Relaxed structures: Y3TlC

In Y3TlC, a fraction x of the C atoms was replaced by Si. Every composition used one cell of 10 atoms with 2 of these sites, and the atoms and the lattice relaxed.

Y3TlSi (Pm-3m), relaxed in PBEsol (GPAW):
{"group": "Pm-3m", "cell": {"a": 5.301}, "sites": [["Si", "1b", 0.5, 0.5, 0.5], ["Tl", "1a", 0, 0, 0], ["Y", "3c", 0, 0.5, 0.5]]}
